Relaxed structures from a DFT study of interstitial W in Pb2ZrTiO6 (R3m)

They can include metastable forms and reference structures, such as a clean host or a free molecule. Learned potentials proposed many of the starting structures, and made any amorphous part.

A periodic cell (O36Pb12Ti6WZr6, charge +3, atomic moments summing to 0.9 μB), relaxed in r2SCAN:
61
Lattice="5.7339 -6.621 -4.7477 -2.867 8.2762 -4.7477 5.7339 6.621 4.7477" pbc="T T T"
O 4.381 2.18 -7.61
Ti 3.106 1.689 -6.428
Pb 0.705 3.77 -5.697
O 5.69 -1.673 -5.356
O 3.03 3.25 -5.287
O 4.236 5.888 -5.251
O 3.995 0.722 -5.092
O 7.089 5.596 -5.144
O 1.393 6.026 -5.047
Pb 5.836 3.315 -4.848
Zr 5.625 0.015 -3.992
Zr 2.976 4.918 -3.853
Zr 8.621 5.03 -3.821
O 7.195 -0.927 -2.915
O 4.469 4.061 -2.854
O 1.561 8.973 -2.896
O 4.27 -1.07 -2.814
O 5.603 1.64 -2.764
O 1.487 3.933 -2.75
O 7.199 3.859 -2.843
O 4.3 8.876 -2.776
O 7.28 8.968 -2.835
Pb 0.244 6.604 -2.678
O 2.78 6.566 -2.672
Pb 5.992 -3.064 -2.643
Pb 2.976 1.785 -2.633
Pb 8.195 1.404 -2.5
O 8.406 6.546 -2.542
Pb 5.882 6.803 -2.501
Ti 2.853 8.175 -1.635
Ti 8.706 -1.785 -1.451
Ti 2.896 -1.505 -1.492
Ti 0.077 3.317 -1.489
Ti 5.767 3.311 -1.528
O 2.841 0.097 -0.615
O 5.899 4.941 -0.57
O 1.236 7.564 -0.574
O 8.66 -0.107 -0.53
O 7.06 2.353 -0.464
O 4.237 2.611 -0.534
O 9.996 2.572 -0.464
O 4.247 12.522 -0.491
O 1.292 2.395 -0.387
O 3.125 9.788 -0.39
Pb 0.114 0.193 -0.313
O 3.907 7.234 -0.269
O 6.31 7.924 -0.334
Pb 5.805 -0.113 -0.228
Pb 8.71 4.822 -0.137
Pb 2.827 4.984 -0.109
W 4.655 8.946 0.54
Zr 8.644 1.593 0.724
Zr 2.999 1.694 0.828
Zr 5.73 6.34 0.899
O 4.458 10.49 1.76
O 8.388 3.315 1.891
O 7.307 5.755 1.919
O 2.707 3.276 2.04
O 4.254 5.479 1.978
O 5.524 8.177 2.121
Pb 6.025 3.252 2.273

A periodic cell (O36Pb12Ti6WZr6, charge +5, atomic moments summing to 0.9 μB), relaxed in r2SCAN:
61
Lattice="5.7339 -6.621 -4.7477 -2.867 8.2762 -4.7477 5.7339 6.621 4.7477" pbc="T T T"
O 4.15 2.371 -7.682
Ti 2.864 1.764 -6.286
O 1.559 6.661 -5.557
O 5.488 -1.612 -5.368
O 4.426 1.078 -5.324
O 2.804 3.385 -5.307
O 7.193 5.779 -5.315
O 4.337 5.773 -5.242
Pb 5.582 3.42 -4.964
Pb 3.598 8.101 -4.593
Zr 5.85 0.009 -4.168
Zr 8.495 4.918 -3.873
Zr 2.914 4.984 -3.806
O 4.009 -0.583 -3.071
O 7.097 -1.042 -2.869
Pb 2.419 1.977 -2.921
O 1.266 4.179 -2.902
O 4.256 3.905 -2.824
O 6.99 3.906 -2.845
O 3.032 6.722 -2.776
O 7.208 8.868 -2.833
Pb -0.24 6.708 -2.737
O 1.458 9.079 -2.729
O 4.357 9.133 -2.73
O 3.093 -3.278 -2.567
O 5.614 1.372 -2.553
O 8.709 6.509 -2.606
Pb 5.784 -3.057 -2.484
Pb 8.665 1.718 -2.509
Pb 5.811 6.803 -2.405
Ti 2.535 -1.814 -1.584
Ti 8.676 -1.658 -1.581
W 4.383 0.315 -1.486
Ti 5.803 3.292 -1.487
Ti -0.037 3.357 -1.533
Ti 2.825 8.31 -1.532
O 2.665 0.093 -0.654
O 4.371 2.057 -0.551
O 2.943 9.945 -0.551
O 8.659 -0.042 -0.492
O 10.165 2.368 -0.469
O 7.218 2.52 -0.464
O 1.481 2.7 -0.546
O 5.571 4.818 -0.492
O 4.406 7.531 -0.524
Pb 8.575 5.186 -0.431
O 7.298 7.349 -0.42
O 1.635 7.431 -0.406
O 4.436 12.338 -0.251
Pb 2.863 4.986 -0.183
Pb 5.465 9.854 -0.185
Zr 2.753 1.69 0.866
Zr 8.72 1.816 0.907
Zr 5.667 6.563 0.865
O 2.963 3.381 1.912
O 4.078 5.823 1.885
O 4.214 10.493 1.946
O 7.044 5.522 1.989
O 5.782 8.282 1.982
Pb 5.526 3.097 2.16
Pb 5.575 6.731 4.533

A periodic cell (O36Pb12Ti6WZr6, charge +5, atomic moments summing to 0.9 μB), relaxed in r2SCAN:
61
Lattice="5.7339 -6.621 -4.7477 -2.867 8.2762 -4.7477 5.7339 6.621 4.7477" pbc="T T T"
O 4.232 2.433 -7.558
Ti 3.029 1.655 -6.304
O 5.866 -1.552 -5.294
O 2.852 3.35 -5.329
O 7.241 5.996 -5.296
O 4.249 0.82 -5.19
O 1.413 5.894 -5.194
O 4.374 5.92 -5.202
O 4.368 -3.807 -4.997
Pb 5.745 3.159 -4.82
Pb -0.001 3.608 -4.214
Zr 2.905 4.99 -3.958
Zr 8.569 4.964 -3.947
Zr 5.654 -0.088 -3.795
O 4.309 8.893 -2.987
O 7.197 8.867 -2.981
O 4.211 -1.185 -2.888
Pb 8.566 1.371 -2.852
O 4.374 4.1 -2.86
O 7.03 4.144 -2.913
O 1.584 9.098 -2.882
O 7.263 -0.834 -2.83
O 5.706 1.719 -2.771
Pb 5.734 6.158 -2.786
O 2.817 6.702 -2.773
O 8.631 6.669 -2.756
O 1.441 4.142 -2.725
O -1.347 4.252 -2.703
Pb 5.51 -3.359 -2.522
Pb 2.837 1.784 -2.458
Pb -0.021 6.569 -2.453
O 5.805 10.902 -2.355
W 5.752 8.993 -1.749
Ti 8.567 -1.682 -1.581
Ti 2.726 8.259 -1.565
Ti 2.835 -1.55 -1.462
Ti 5.665 3.289 -1.511
Ti 0.055 3.334 -1.308
O 8.704 0.105 -0.744
O 5.724 5.099 -0.651
O 4.465 7.824 -0.691
O 6.998 7.787 -0.702
O 2.921 0.068 -0.6
O 2.858 10.024 -0.631
O 4.269 2.575 -0.524
O 4.318 12.534 -0.478
O 1.478 2.566 -0.44
O 7.134 2.763 -0.449
Pb 8.545 5.028 -0.355
O 1.494 7.545 -0.4
Pb 2.886 4.916 -0.172
Pb 5.608 -0.151 -0.143
Zr 8.563 1.717 0.426
Zr 5.803 6.651 0.814
Zr 2.858 1.689 0.918
O 4.19 5.924 1.723
O 7.276 5.665 1.823
O 2.998 3.442 1.94
O 5.747 8.425 2.02
Pb 5.701 3.299 2.236
Pb 5.705 6.437 4.537

A periodic cell (O36Pb12Ti6WZr6, charge +5, atomic moments summing to 0.9 μB), relaxed in r2SCAN:
61
Lattice="5.7339 -6.621 -4.7477 -2.867 8.2762 -4.7477 5.7339 6.621 4.7477" pbc="T T T"
O 4.076 2.558 -7.591
Ti 2.849 1.567 -6.187
O 5.897 -1.637 -5.259
O 4.252 0.843 -5.24
O 2.745 3.271 -5.194
O 7.178 5.778 -5.2
O 1.466 5.89 -5.21
O 4.229 5.868 -5.25
O 4.566 -4.178 -4.982
Pb 0.194 3.15 -4.888
Pb 5.982 3.303 -4.896
Zr 5.726 0.119 -4.103
Zr 2.897 4.826 -3.762
Zr 8.688 4.885 -3.772
Pb 5.557 -3.936 -2.895
O 5.896 1.774 -2.851
O 1.618 -0.832 -2.815
O 0.203 1.728 -2.77
O 1.26 4.192 -2.837
O 7.034 4.172 -2.823
O 8.488 6.716 -2.81
O 1.442 9.027 -2.789
O 4.113 9.14 -2.837
O 7.181 -0.83 -2.722
Pb 0.297 6.549 -2.661
O 2.786 6.654 -2.706
O 7.174 9.113 -2.704
O 4.454 -0.89 -2.65
O 4.308 4.045 -2.603
Pb 2.7 1.515 -2.466
Pb 8.444 1.56 -2.526
Pb 5.923 6.477 -2.501
Pb 2.833 11.45 -2.435
W 5.795 -1.604 -1.566
Ti 2.698 -1.708 -1.488
Ti 8.851 -1.656 -1.547
Ti -0.023 3.317 -1.51
Ti 5.721 3.296 -1.547
Ti 2.969 8.182 -1.448
O 7.293 2.5 -0.559
O 2.811 -0.01 -0.5
O 8.689 -0.027 -0.488
O 1.608 2.638 -0.532
O 5.901 4.944 -0.493
O 1.479 7.512 -0.479
O 7.148 7.455 -0.5
O 2.752 9.931 -0.493
O 4.341 7.513 -0.446
O 4.292 12.411 -0.441
O 4.521 2.368 -0.349
Pb 2.716 4.818 -0.169
Pb 8.423 4.786 -0.131
Pb 2.824 14.72 -0.117
Pb 5.598 0.449 0.177
Zr 8.564 1.599 0.836
Zr 2.802 1.668 0.885
Zr 5.733 6.593 0.876
O 2.915 3.417 1.971
O 8.621 3.404 1.957
O 4.281 5.768 2.011
O 4.277 10.579 2.145

A periodic cell (O36Pb12Ti6WZr6, charge +5, atomic moments summing to 0.9 μB), relaxed in r2SCAN:
61
Lattice="5.7339 -6.621 -4.7477 -2.867 8.2762 -4.7477 5.7339 6.621 4.7477" pbc="T T T"
O 1.74 2.631 -7.688
O 4.462 2.395 -7.244
Ti 2.967 1.521 -6.356
W 0.976 3.817 -6.415
O 2.466 3.218 -5.309
O 1.218 5.423 -5.319
O 4.259 5.638 -5.347
O 7.048 5.594 -5.321
O 4.109 0.61 -5.202
O 5.654 -1.813 -5.024
Pb 5.641 3.509 -5.045
Zr 8.478 5.051 -3.962
Zr 5.59 -0.008 -3.877
Zr 2.83 5.063 -3.903
O 3.177 -3.215 -2.934
Pb 6.159 -3.074 -2.862
O 5.843 1.731 -2.871
O 4.266 3.976 -2.931
O 2.92 6.78 -2.867
O 8.625 6.783 -2.911
O 7.263 -0.842 -2.821
Pb 8.192 1.762 -2.82
O 1.735 9.223 -2.803
O 7.094 4.163 -2.679
Pb -0.168 6.549 -2.721
Pb 2.741 1.905 -2.627
O 1.412 4.078 -2.632
O 4.341 -0.783 -2.466
Pb 5.623 6.832 -2.522
O 5.085 9.429 -2.322
Ti 2.748 -1.573 -1.558
Ti 8.613 -1.629 -1.563
Ti 5.601 3.369 -1.608
Ti 2.628 8.171 -1.485
Ti 0.041 3.37 -1.429
O 4.229 2.294 -0.671
O 7.109 7.296 -0.662
O 10.033 2.368 -0.627
O 1.308 7.35 -0.592
O 4.238 12.281 -0.625
Pb 5.496 0.131 -0.494
O 6.987 2.452 -0.509
O 5.507 4.855 -0.48
Pb 8.527 4.995 -0.47
O 4.183 7.375 -0.459
O 8.584 -0.189 -0.355
O 1.334 2.341 -0.384
O 2.774 9.734 -0.252
O 2.86 -0.251 -0.249
Pb 2.924 5.047 -0.167
Pb 5.072 9.594 0.333
Zr 8.508 1.647 0.444
Zr 5.759 6.542 0.804
Zr 2.909 1.59 0.878
O 2.866 3.387 1.843
O 7.283 5.65 1.885
O 4.313 5.665 2.042
O 5.832 8.211 2.038
O 4.315 10.896 2.1
Pb 5.651 3.365 2.167
Pb 5.66 6.862 4.255

A periodic cell (O36Pb12Ti6WZr6, charge +6), relaxed in HSE06:
61
Lattice="5.7339 -6.621 -4.7477 -2.867 8.2762 -4.7477 5.7339 6.621 4.7477" pbc="T T T"
O 4.233 2.435 -7.535
Ti 3.084 1.674 -6.296
O 5.826 -1.548 -5.271
O 2.849 3.362 -5.323
O 7.27 6.052 -5.323
O 4.27 0.889 -5.162
O 1.43 5.909 -5.19
O 4.385 5.928 -5.224
O 4.443 -3.919 -5.011
Pb 5.736 3.168 -4.806
Pb -0.016 3.594 -4.208
Zr 8.597 5.022 -4.008
Zr 2.881 5.019 -3.944
Zr 5.587 -0.097 -3.783
O 7.136 8.764 -3.015
O 4.419 8.859 -3.029
O 7.274 -0.802 -2.854
Pb 8.498 1.39 -2.908
O 7.07 4.2 -2.929
O 1.6 9.154 -2.877
O 4.222 -1.099 -2.775
O 5.741 1.75 -2.793
O 4.396 4.149 -2.846
Pb 5.738 6.099 -2.783
O 2.823 6.748 -2.793
O 0.107 1.846 -2.734
O 1.41 4.204 -2.739
O 8.616 6.59 -2.584
Pb 2.715 1.77 -2.478
Pb -0.01 6.555 -2.455
Pb 5.469 -3.324 -2.434
O 5.85 10.748 -2.317
W 5.783 8.929 -1.774
Ti 8.514 -1.658 -1.586
Ti 2.699 8.295 -1.572
Ti 5.621 3.238 -1.534
Ti 2.81 -1.44 -1.422
Ti 0.063 3.358 -1.285
O 8.728 0.134 -0.772
Pb 8.446 5.029 -0.66
O 4.505 7.884 -0.706
O 6.981 7.857 -0.677
O 5.837 5.124 -0.637
O 2.861 10.046 -0.649
O 2.948 0.117 -0.53
O 1.52 2.624 -0.451
O 4.316 2.601 -0.485
O 7.152 2.734 -0.54
O 1.521 7.565 -0.429
O 4.378 12.558 -0.423
Pb 5.567 -0.142 -0.144
Pb 2.856 4.946 -0.142
Zr 8.554 1.745 0.36
Zr 5.821 6.641 0.809
Zr 2.827 1.712 0.934
O 4.211 5.979 1.712
O 3.025 3.48 1.941
O 7.25 5.81 1.976
O 4.369 10.852 2.04
Pb 5.605 3.304 2.221
Pb 5.566 6.5 4.335

A periodic cell (O36Pb12Ti6WZr6, charge +5, net moment 1 μB), relaxed in HSE06:
61
Lattice="5.7339 -6.621 -4.7477 -2.867 8.2762 -4.7477 5.7339 6.621 4.7477" pbc="T T T"
O 4.255 2.399 -7.56
Ti 3.11 1.663 -6.332
O 5.886 -1.538 -5.293
O 2.884 3.356 -5.35
O 4.315 0.898 -5.173
O 1.384 5.891 -5.167
O 4.375 5.953 -5.199
O 7.221 6.022 -5.214
O 4.475 -3.958 -4.984
Pb 5.72 3.187 -4.835
Pb -0.024 4.069 -4.483
Zr 2.916 5.01 -3.952
Zr 8.58 5.045 -3.949
Zr 5.593 -0.097 -3.786
O 7.177 8.7 -2.987
O 7.299 -0.843 -2.888
Pb 8.313 1.598 -2.857
O 7.086 4.135 -2.94
Pb 5.729 6.141 -2.884
O 4.383 8.905 -2.945
O 1.577 9.097 -2.885
O 4.245 -1.134 -2.777
O 5.847 1.712 -2.791
O 1.449 4.144 -2.762
O 4.395 4.09 -2.848
O 2.824 6.708 -2.779
O 0.122 1.721 -2.601
Pb 2.582 1.86 -2.574
Pb 5.444 -3.368 -2.512
O 8.599 6.543 -2.517
Pb 0.115 6.649 -2.386
O 5.942 10.724 -2.352
W 5.843 8.82 -1.693
Ti 8.518 -1.639 -1.624
Ti 2.743 8.369 -1.563
Ti 2.795 -1.37 -1.489
Ti 5.625 3.303 -1.489
Ti -0.048 3.314 -1.448
O 8.699 0.129 -0.75
O 2.938 0.15 -0.588
O 7.218 2.708 -0.589
O 5.864 5.089 -0.644
Pb 8.436 5.056 -0.583
O 4.514 7.831 -0.646
O 7.036 7.816 -0.595
O 2.836 10.027 -0.621
O 1.554 2.698 -0.466
O 1.522 7.566 -0.462
O 4.393 2.603 -0.413
O 4.363 12.575 -0.443
Pb 2.642 4.948 -0.274
Pb 5.596 -0.118 -0.093
Zr 8.555 1.727 0.437
Zr 5.725 6.641 0.833
Zr 2.811 1.741 0.872
O 4.336 5.783 1.898
O 7.28 5.788 1.9
O 3.022 3.399 2.032
O 4.325 10.756 2.109
Pb 5.524 3.37 2.187
Pb 5.504 6.543 4.248

A periodic cell (O36Pb12Ti6WZr6, charge +4), relaxed in HSE06:
61
Lattice="5.7339 -6.621 -4.7477 -2.867 8.2762 -4.7477 5.7339 6.621 4.7477" pbc="T T T"
O 4.154 2.441 -7.544
Ti 2.997 1.46 -6.32
W 1.426 4.112 -6.348
O 4.236 0.735 -5.257
O 2.716 3.323 -5.274
O 1.414 5.652 -5.302
O 7.178 5.769 -5.294
O 5.635 -1.694 -5.241
O 4.381 5.811 -5.182
Pb 3.133 -1.646 -4.899
Pb 5.883 3.392 -4.822
Zr 8.592 5.033 -3.877
Zr 5.723 0.097 -3.817
Zr 2.949 5.006 -3.781
Pb 6.291 -2.923 -3.19
O 5.756 1.814 -2.864
O 6.982 4.232 -2.854
O 4.226 -0.911 -2.831
O 7.3 -0.737 -2.763
O 1.342 4.1 -2.756
O 2.72 6.699 -2.822
O 8.463 6.749 -2.819
O 1.476 9.015 -2.828
O 4.158 9.023 -2.85
O 4.275 4.013 -2.741
O 7.121 9.219 -2.685
Pb 8.583 1.526 -2.547
Pb 0.177 6.5 -2.464
Pb 2.897 1.883 -2.431
Pb 5.854 6.572 -2.428
Ti -0.008 3.32 -1.568
Ti 2.708 -1.506 -1.507
Ti 5.714 3.328 -1.497
Ti 2.784 8.274 -1.534
Ti 8.604 -1.694 -1.422
O 7.136 2.466 -0.584
O 1.379 7.417 -0.558
O 7.163 7.407 -0.551
O 2.875 -0.049 -0.476
O 8.735 -0.029 -0.498
O 1.38 2.433 -0.486
O 4.33 2.392 -0.527
O 10.067 2.441 -0.454
O 5.634 4.935 -0.521
O 4.185 7.386 -0.484
O 2.733 9.875 -0.477
O 4.316 12.396 -0.518
Pb -0.048 0.278 -0.278
Pb 5.594 0.053 -0.086
Pb 3.086 5.162 -0.108
Pb 5.163 9.607 0.083
Zr 8.397 1.572 0.683
Zr 2.855 1.618 0.926
Zr 5.834 6.585 0.86
O 4.294 5.705 1.905
O 8.727 3.232 2.04
O 2.94 3.371 1.972
O 7.23 5.64 1.959
O 5.71 8.274 2.029
O 4.279 10.722 2.029
Pb 5.584 3.425 2.275

A periodic cell (O36Pb12Ti6WZr6, charge +3, net moment 1 μB), relaxed in HSE06:
61
Lattice="5.7339 -6.621 -4.7477 -2.867 8.2762 -4.7477 5.7339 6.621 4.7477" pbc="T T T"
O 4.197 2.436 -7.591
W 1.43 4.143 -6.394
Ti 3.007 1.528 -6.268
O 4.244 0.776 -5.264
O 2.809 3.289 -5.263
O 1.426 5.681 -5.343
O 7.212 5.804 -5.317
O 5.652 -1.658 -5.248
O 4.397 5.859 -5.211
Pb 3.211 -1.74 -4.927
Pb 5.864 3.354 -4.844
Zr 8.583 5.023 -3.853
Zr 5.769 0.072 -3.845
Zr 2.942 4.952 -3.822
Pb 6.299 -2.949 -3.168
O 4.233 -0.862 -2.86
O 5.625 1.823 -2.899
O 7.004 4.187 -2.869
O 2.714 6.716 -2.885
O 8.46 6.797 -2.866
O 4.221 8.987 -2.908
O 1.556 9.102 -2.87
O 4.317 4.084 -2.776
O 1.345 4.158 -2.759
O 7.16 9.266 -2.754
O 7.294 -0.705 -2.745
Pb 8.75 1.388 -2.612
Pb 3.053 1.764 -2.496
Pb 0.144 6.37 -2.505
Pb 5.818 6.661 -2.457
Ti 2.713 -1.518 -1.553
Ti 0.043 3.238 -1.574
Ti 2.787 8.234 -1.559
Ti 5.752 3.338 -1.534
Ti 8.642 -1.685 -1.441
O 4.269 2.497 -0.575
O 7.079 2.451 -0.586
O 4.205 7.412 -0.553
O 1.39 7.493 -0.563
O 7.138 7.456 -0.59
O 2.787 9.936 -0.565
O 2.905 -0.015 -0.528
O 8.781 -0.005 -0.525
O 1.357 2.461 -0.472
O 10.019 2.552 -0.517
O 5.637 4.955 -0.533
O 4.313 12.486 -0.502
Pb 5.695 -0.045 -0.086
Pb 0.049 0.067 -0.137
Pb 3.155 5.012 -0.146
Pb 5.205 9.644 0.024
Zr 8.43 1.635 0.643
Zr 5.865 6.579 0.828
Zr 2.899 1.607 0.881
O 2.986 3.398 1.931
O 4.245 5.819 1.851
O 8.629 3.307 1.956
O 7.237 5.714 1.964
O 5.699 8.313 1.993
O 4.33 10.811 1.988
Pb 5.643 3.253 2.295

A periodic cell (O36Pb12Ti6WZr6, charge +2, net moment 4 μB), relaxed in HSE06:
61
Lattice="5.7339 -6.621 -4.7477 -2.867 8.2762 -4.7477 5.7339 6.621 4.7477" pbc="T T T"
O 4.162 2.339 -7.63
Ti 2.862 1.763 -6.245
Pb 3.377 -1.343 -5.537
O 5.7 -1.656 -5.319
O 2.771 3.325 -5.303
O 1.325 5.741 -5.296
O 7.054 5.794 -5.259
O 4.205 5.851 -5.319
O 4.196 0.848 -5.236
Pb 0.146 3.418 -4.874
Pb 5.78 3.262 -4.782
Zr 8.62 4.951 -3.981
Zr 5.757 0.007 -3.869
Zr 2.893 4.99 -3.886
O 7.195 -0.958 -2.865
O 4.309 4.048 -2.868
O 7.052 4.029 -2.865
O 1.295 4.09 -2.902
O 4.222 8.941 -2.852
O 1.446 9.076 -2.891
O 4.27 -0.924 -2.798
O 5.628 1.722 -2.849
O 8.442 6.598 -2.764
O 2.69 6.696 -2.817
O 7.215 8.954 -2.842
Pb 5.712 -3.069 -2.483
Pb 3.011 1.653 -2.517
Pb 8.733 1.828 -2.478
Pb 0.249 6.721 -2.534
Pb 5.955 6.679 -2.489
Pb 2.309 11.322 -2.371
Ti 5.666 3.299 -1.594
Ti 2.869 -1.637 -1.497
Ti 8.535 -1.577 -1.495
Ti 0.057 3.277 -1.518
Ti 2.933 8.227 -1.503
O 2.788 -0.006 -0.597
O 4.245 2.465 -0.575
O 10.029 2.459 -0.55
O 1.368 7.486 -0.562
O 8.548 -0.03 -0.53
O 7.109 2.396 -0.476
O 1.38 2.483 -0.55
O 5.654 5.003 -0.505
O 4.179 7.428 -0.476
O 7.065 7.552 -0.546
O 2.775 9.89 -0.546
O 4.269 12.51 -0.465
Pb 5.753 0.098 -0.036
Pb 2.923 4.989 -0.017
W 7.068 4.094 0.656
Zr 2.75 1.629 0.813
Zr 8.682 1.562 0.859
Zr 5.67 6.748 0.871
O 8.48 3.341 1.915
O 2.849 3.355 1.886
O 7.167 5.713 1.881
O 4.155 5.774 1.901
O 5.631 8.408 1.932
O 4.231 10.684 1.976
Pb 5.809 6.499 4.63

A periodic cell (O36Pb12Ti6WZr6, charge +1, net moment 3 μB), relaxed in HSE06:
61
Lattice="5.7339 -6.621 -4.7477 -2.867 8.2762 -4.7477 5.7339 6.621 4.7477" pbc="T T T"
O 4.128 2.374 -7.626
Ti 2.854 1.78 -6.262
Pb 3.355 -1.33 -5.542
O 5.677 -1.678 -5.317
O 4.208 0.852 -5.27
O 2.746 3.314 -5.294
O 1.379 5.767 -5.309
O 4.239 5.806 -5.313
O 7.09 5.778 -5.285
Pb 0.123 3.387 -4.867
Pb 5.726 3.303 -4.721
Zr 8.605 4.957 -3.98
Zr 5.77 0.007 -3.873
Zr 2.877 4.995 -3.888
O 5.641 1.721 -2.866
O 4.281 4.03 -2.875
O 1.254 4.125 -2.901
O 7.027 4.075 -2.862
O 7.188 8.942 -2.871
O 1.426 9.08 -2.887
O 7.206 -0.955 -2.842
O 4.287 -0.903 -2.812
O 8.446 6.61 -2.78
O 2.704 6.71 -2.831
O 4.195 8.963 -2.841
Pb 5.613 -3.028 -2.498
Pb 3.107 1.66 -2.52
Pb 8.798 1.777 -2.511
Pb 0.259 6.732 -2.533
Pb 5.94 6.718 -2.509
Pb 2.308 11.288 -2.387
Ti 2.806 -1.646 -1.488
Ti 8.522 -1.589 -1.488
Ti 0.062 3.265 -1.538
Ti 5.728 3.324 -1.528
Ti 2.935 8.218 -1.484
O 2.859 -0.019 -0.559
O 4.254 2.437 -0.56
O 10.051 2.393 -0.552
O 1.386 2.478 -0.571
O 1.396 7.438 -0.567
O 7.078 7.521 -0.559
O 8.612 -0.074 -0.498
O 7.137 2.356 -0.515
O 5.607 5.027 -0.496
O 4.204 7.462 -0.477
O 2.777 9.884 -0.532
O 4.331 12.452 -0.44
Pb 5.671 0.102 -0.048
Pb 2.961 4.975 -0.012
W 7.077 4.088 0.643
Zr 2.718 1.623 0.799
Zr 8.587 1.614 0.852
Zr 5.725 6.681 0.865
O 2.895 3.367 1.857
O 8.545 3.361 1.945
O 7.2 5.719 1.946
O 4.152 5.811 1.899
O 5.625 8.421 1.886
O 4.206 10.677 1.997
Pb 5.653 6.597 4.656

A periodic cell (O36Pb12Ti6WZr6, net moment 2 μB), relaxed in HSE06:
61
Lattice="5.7339 -6.621 -4.7477 -2.867 8.2762 -4.7477 5.7339 6.621 4.7477" pbc="T T T"
O 4.302 2.341 -7.605
W 1.439 4.147 -6.353
Ti 2.788 1.644 -6.274
O 4.25 0.721 -5.305
O 7.161 5.756 -5.272
O 4.372 5.898 -5.257
O 5.616 -1.69 -5.224
O 2.965 3.248 -5.191
O 1.402 5.893 -5.156
Pb 3.105 -1.578 -4.894
Pb 5.636 3.473 -4.788
Pb 2.947 8.15 -4.823
Zr 5.756 0.104 -3.892
Zr 2.76 4.911 -3.859
Zr 8.551 5.003 -3.847
Pb 6.257 -2.95 -3.121
O 4.221 -0.822 -2.857
O 5.552 1.81 -2.888
O 4.444 4.253 -2.868
O 2.926 6.699 -2.862
O 1.565 9.018 -2.906
O 4.276 8.969 -2.868
O 7.303 -0.677 -2.794
O 7.116 4.019 -2.828
O 8.637 6.671 -2.804
O 7.266 9.054 -2.831
O 1.409 4.052 -2.667
Pb 3.004 1.559 -2.475
Pb -0.196 6.649 -2.475
Pb 5.495 6.587 -2.503
Pb 8.651 1.646 -2.444
Ti 0.027 3.296 -1.561
Ti 2.751 8.247 -1.571
Ti 2.846 -1.709 -1.53
Ti 5.754 3.317 -1.491
Ti 8.646 -1.618 -1.448
O 2.808 0.053 -0.587
O 7.064 2.387 -0.561
O 4.216 2.55 -0.603
O 9.922 2.557 -0.559
O 1.382 7.463 -0.596
O 2.867 9.904 -0.612
O 8.705 0.006 -0.54
O 5.676 4.924 -0.517
O 4.201 7.325 -0.548
O 7.161 7.452 -0.511
O 4.256 12.463 -0.538
O 1.262 2.456 -0.36
Pb 0.202 0.081 -0.129
Pb 3.073 5.058 -0.12
Pb 5.242 9.605 -0.018
Zr 8.581 1.643 0.809
Zr 2.937 1.621 0.85
Zr 5.828 6.575 0.89
O 8.561 3.403 1.945
O 4.279 5.669 1.886
O 7.239 5.737 1.937
O 4.382 10.751 1.918
O 2.923 3.348 1.958
O 5.693 8.283 2.06
Pb 5.691 3.375 2.329

A periodic cell (O36Pb12Ti6WZr6, charge -1, net moment 1 μB), relaxed in HSE06:
61
Lattice="5.7339 -6.621 -4.7477 -2.867 8.2762 -4.7477 5.7339 6.621 4.7477" pbc="T T T"
O 4.337 2.293 -7.611
W 1.447 4.157 -6.377
Ti 2.805 1.624 -6.279
O 4.278 0.719 -5.303
O 7.17 5.755 -5.271
O 5.607 -1.695 -5.192
O 3.008 3.211 -5.228
O 1.366 5.944 -5.197
O 4.386 5.924 -5.231
Pb 3.09 -1.575 -4.883
Pb 5.61 3.479 -4.79
Pb 2.974 8.15 -4.815
Zr 5.77 0.102 -3.888
Zr 2.684 4.879 -3.924
Zr 8.575 4.981 -3.852
Pb 6.261 -2.943 -3.104
O 4.193 -0.764 -2.86
O 5.56 1.817 -2.885
O 4.416 4.254 -2.904
O 2.891 6.67 -2.893
O 4.242 8.921 -2.913
O 1.553 8.998 -2.913
O 7.303 -0.68 -2.775
O 7.112 4.019 -2.828
O 8.661 6.624 -2.779
O 7.322 9.018 -2.822
O 1.422 4.039 -2.613
Pb 5.427 6.511 -2.555
Pb 3.013 1.58 -2.489
Pb -0.194 6.668 -2.476
Pb 8.683 1.678 -2.39
Ti 2.755 8.243 -1.578
Ti 2.839 -1.668 -1.55
Ti 0.017 3.293 -1.548
Ti 5.773 3.308 -1.481
Ti 8.651 -1.595 -1.44
O 2.767 0.085 -0.613
O 4.208 2.557 -0.606
O 4.176 7.273 -0.585
O 1.382 7.453 -0.602
O 2.897 9.886 -0.631
O 8.73 0.017 -0.526
O 7.067 2.413 -0.535
O 9.907 2.565 -0.535
O 5.664 4.924 -0.529
O 7.183 7.445 -0.48
O 4.239 12.468 -0.54
O 1.243 2.464 -0.301
Pb 0.201 0.105 -0.145
Pb 3.064 5.053 -0.141
Pb 5.315 9.605 -0.074
Zr 2.94 1.632 0.854
Zr 8.616 1.653 0.909
Zr 5.804 6.62 0.87
O 8.562 3.479 1.935
O 4.27 5.659 1.874
O 7.192 5.734 1.926
O 4.401 10.718 1.91
O 2.896 3.34 1.975
O 5.707 8.256 2.139
Pb 5.711 3.434 2.336
